Relaxed structures: GeTe

Biaxial strain was applied to GeTe in the (10-10) plane. Positive strain is tensile. The atoms and the rest of the lattice relaxed, so that the only stress is the imposed one.

GeTe (R3m), relaxed in r2SCAN (VASP):
{"group": "R3m", "cell": {"a": 4.187, "c": 11.013}, "sites": [["Ge", "3a", 0, 0, 0.0005], ["Te", "3a", 0, 0, 0.5361]]}

GeTe (R3m), relaxed in mBEEF (VASP):
{"group": "R3m", "cell": {"a": 4.161, "c": 10.535}, "sites": [["Ge", "3a", 0, 0, 0.0065], ["Te", "3a", 0, 0, 0.5301]]}

GeTe (R3m), -0.8% biaxial strain in the (10-10) plane, relaxed in r2SCAN (VASP):
{"group": "Cm", "cell": {"a": 7.288, "b": 4.154, "c": 4.397, "beta": 124.04}, "sites": [["Ge", "2a", 0.4977, 0.5, 0.9965], ["Te", "2a", 0.4657, 0, 0.3937]]}

GeTe (R3m), -0.8% biaxial strain in the (10-10) plane, relaxed in LDA (GPAW):
{"group": "Cm", "cell": {"a": 7.18, "b": 4.09, "c": 4.187, "beta": 125.29}, "sites": [["Ge", "2a", 0.0092, 0, 0.0238], ["Te", "2a", 0.0274, 0.5, 0.586]]}

GeTe (R3m), -0.8% biaxial strain in the (10-10) plane, relaxed in mBEEF (VASP):
{"group": "Cm", "cell": {"a": 7.284, "b": 4.129, "c": 4.268, "beta": 125.29}, "sites": [["Ge", "2a", 0.0101, 0, 0.0199], ["Te", "2a", 0.0265, 0.5, 0.5899]]}

GeTe (R3m), -1.6% biaxial strain in the (10-10) plane, relaxed in r2SCAN (VASP):
{"group": "Cm", "cell": {"a": 7.33, "b": 4.12, "c": 4.399, "beta": 124.77}, "sites": [["Ge", "2a", 0.4957, 0.5, 0.9943], ["Te", "2a", 0.4677, 0, 0.3959]]}

GeTe (R3m), -1.6% biaxial strain in the (10-10) plane, relaxed in LDA (GPAW):
{"group": "Cm", "cell": {"a": 7.155, "b": 4.057, "c": 4.193, "beta": 125.25}, "sites": [["Ge", "2a", 0.0134, 0, 0.9995], ["Te", "2a", 0.0232, 0.5, 0.4639]]}

GeTe (R3m), -1.6% biaxial strain in the (10-10) plane, relaxed in mBEEF (VASP):
{"group": "Cm", "cell": {"a": 7.28, "b": 4.096, "c": 4.272, "beta": 125.62}, "sites": [["Ge", "2a", 0.4865, 0.5, 0.996], ["Te", "2a", 0.4769, 0, 0.5406]]}

GeTe (R3m), -2.4% biaxial strain in the (10-10) plane, relaxed in mBEEF (VASP):
{"group": "Cm", "cell": {"a": 7.201, "b": 4.063, "c": 4.308, "beta": 124.7}, "sites": [["Ge", "2a", 0.0261, 0, 0.0189], ["Te", "2a", 0.0105, 0.5, 0.4445]]}

GeTe (R3m), -2.4% biaxial strain in the (10-10) plane, other dimensions held, relaxed in r2SCAN (VASP):
{"group": "Cm", "cell": {"a": 7.253, "b": 4.087, "c": 4.324, "beta": 124.0}, "sites": [["Ge", "2a", 0.0022, 0, 0.0082], ["Te", "2a", 0.0344, 0.5, 0.6016]]}

GeTe (R3m), -2.4% biaxial strain in the (10-10) plane, other dimensions held, relaxed in LDA (GPAW):
{"group": "Cm", "cell": {"a": 7.133, "b": 4.024, "c": 4.12, "beta": 125.2}, "sites": [["Ge", "2a", 0.0087, 0, 0.9874], ["Te", "2a", 0.0279, 0.5, 0.476]]}

GeTe (R3m), -2.4% biaxial strain in the (10-10) plane, other dimensions held, relaxed in mBEEF (VASP):
{"group": "Cm", "cell": {"a": 7.21, "b": 4.063, "c": 4.186, "beta": 125.04}, "sites": [["Ge", "2a", 0.0012, 0, 0.0314], ["Te", "2a", 0.0354, 0.5, 0.5784]]}
